Relaxed structures: SiC

In SiC, every Si atom was replaced by Sn, Hf or Ta. Each began in the structure of SiC, and the atoms and the lattice relaxed within its symmetry.

HfC (F-43m), relaxed in PBE (VASP):
{"group": "F-43m", "cell": {"a": 5.04}, "sites": [["C", "4a", 0, 0, 0], ["Hf", "4c", 0.25, 0.25, 0.25]]}

TaC (F-43m), relaxed in PBE (VASP):
{"group": "F-43m", "cell": {"a": 4.833}, "sites": [["C", "4a", 0, 0, 0], ["Ta", "4c", 0.25, 0.25, 0.25]]}
